Relaxed structures: NbN

In NbN, one Nb atom in 18 was replaced by Ni, Y or Re. All runs used one cell of 36 atoms, in which the atoms and the lattice relaxed.

Ni substituting for Nb in NbN (P-6m2), 1 in 18, relaxed in r2SCAN:
{"group": "R3m", "cell": {"a": 8.851, "c": 17.157}, "sites": [["N", "9b", 0.2154, 0.4307, 0.2464], ["N", "9b", 0.218, 0.4359, 0.4172], ["N", "9b", 0.2217, 0.4434, 0.918], ["N", "9b", 0.2218, 0.4435, 0.083], ["N", "9b", 0.2218, 0.4435, 0.7487], ["N", "9b", 0.2222, 0.1111, 0.9162], ["Nb", "3a", 0, 0, 0.1666], ["Nb", "3a", 0, 0, 0.3345], ["Nb", "3a", 0, 0, 0.5065], ["Nb", "3a", 0, 0, 0.8301], ["Nb", "3a", 0, 0, 0.9991], ["Nb", "18c", 0.0005, 0.3325, 0.1661], ["Nb", "18c", 0.0043, 0.3351, 0.3328], ["Ni", "3a", 0, 0, 0.6811]]}

Ni substituting for Nb in NbN (P-6m2), 1 in 18, relaxed in PBEsol:
{"group": "R3m", "cell": {"a": 8.797, "c": 17.042}, "sites": [["N", "9b", 0.2152, 0.4305, 0.2465], ["N", "9b", 0.218, 0.436, 0.4174], ["N", "9b", 0.2217, 0.4434, 0.9179], ["N", "9b", 0.2217, 0.1109, 0.916], ["N", "9b", 0.2218, 0.4437, 0.0831], ["N", "9b", 0.2219, 0.4439, 0.7489], ["Nb", "3a", 0, 0, 0.1666], ["Nb", "3a", 0, 0, 0.3345], ["Nb", "3a", 0, 0, 0.5065], ["Nb", "3a", 0, 0, 0.8299], ["Nb", "3a", 0, 0, 0.9991], ["Nb", "18c", 0.0005, 0.3324, 0.1662], ["Nb", "18c", 0.0045, 0.3357, 0.3328], ["Ni", "3a", 0, 0, 0.6801]]}

Y substituting for Nb in NbN (P-6m2), 1 in 18, relaxed in r2SCAN:
{"group": "R3m", "cell": {"a": 8.917, "c": 17.284}, "sites": [["N", "9b", 0.2182, 0.4363, 0.0875], ["N", "9b", 0.2182, 0.4364, 0.9126], ["N", "9b", 0.2215, 0.1108, 0.7498], ["N", "9b", 0.2217, 0.4434, 0.7497], ["N", "9b", 0.222, 0.111, 0.9167], ["N", "9b", 0.2221, 0.4442, 0.2505], ["Nb", "3a", 0, 0, 0.1657], ["Nb", "3a", 0, 0, 0.5012], ["Nb", "3a", 0, 0, 0.6668], ["Nb", "3a", 0, 0, 0.8331], ["Nb", "3a", 0, 0, 0.9999], ["Nb", "18c", 0.001, 0.3334, 0.8333], ["Nb", "18c", 0.0036, 0.3341, 0.6667], ["Y", "3a", 0, 0, 0.3335]]}

Y substituting for Nb in NbN (P-6m2), 1 in 18, relaxed in PBEsol:
{"group": "R3m", "cell": {"a": 8.859, "c": 17.166}, "sites": [["N", "9b", 0.218, 0.436, 0.0873], ["N", "9b", 0.218, 0.4361, 0.9128], ["N", "9b", 0.2216, 0.1108, 0.7498], ["N", "9b", 0.2218, 0.1109, 0.9166], ["N", "9b", 0.2218, 0.4437, 0.7498], ["N", "9b", 0.2221, 0.4441, 0.2504], ["Nb", "3a", 0, 0, 0.1659], ["Nb", "3a", 0, 0, 0.5011], ["Nb", "3a", 0, 0, 0.6667], ["Nb", "3a", 0, 0, 0.8331], ["Nb", "3a", 0, 0, 0.9999], ["Nb", "18c", 0.0001, 0.3343, 0.5], ["Nb", "18c", 0.0034, 0.3342, 0.6667], ["Y", "3a", 0, 0, 0.3335]]}

Re substituting for Nb in NbN (P-6m2), 1 in 18, relaxed in r2SCAN:
{"group": "R3m", "cell": {"a": 8.841, "c": 17.219}, "sites": [["N", "9b", 0.2192, 0.1096, 0.2513], ["N", "9b", 0.2193, 0.1097, 0.4151], ["N", "9b", 0.2215, 0.4429, 0.5841], ["N", "9b", 0.2215, 0.1107, 0.5831], ["N", "9b", 0.2219, 0.4438, 0.7497], ["N", "9b", 0.2222, 0.4443, 0.4167], ["Nb", "3a", 0, 0, 0], ["Nb", "3a", 0, 0, 0.1665], ["Nb", "3a", 0, 0, 0.4997], ["Nb", "3a", 0, 0, 0.6668], ["Nb", "3a", 0, 0, 0.8338], ["Nb", "18c", 0.0002, 0.3318, 0.3333], ["Nb", "18c", 0.0002, 0.3329, 0.5], ["Re", "3a", 0, 0, 0.3333]]}

Re substituting for Nb in NbN (P-6m2), 1 in 18, relaxed in PBEsol:
{"group": "R3m", "cell": {"a": 8.789, "c": 17.102}, "sites": [["N", "9b", 0.2191, 0.1096, 0.5845], ["N", "9b", 0.2194, 0.1097, 0.7486], ["N", "9b", 0.2214, 0.1107, 0.9164], ["N", "9b", 0.2215, 0.4429, 0.9174], ["N", "9b", 0.2219, 0.4437, 0.083], ["N", "9b", 0.2222, 0.1111, 0.0834], ["Nb", "3a", 0, 0, 0.0001], ["Nb", "3a", 0, 0, 0.1671], ["Nb", "3a", 0, 0, 0.3333], ["Nb", "3a", 0, 0, 0.4998], ["Nb", "3a", 0, 0, 0.8332], ["Nb", "18c", 0.0001, 0.3329, 0.8333], ["Nb", "18c", 0.0003, 0.3319, 0.6667], ["Re", "3a", 0, 0, 0.6666]]}
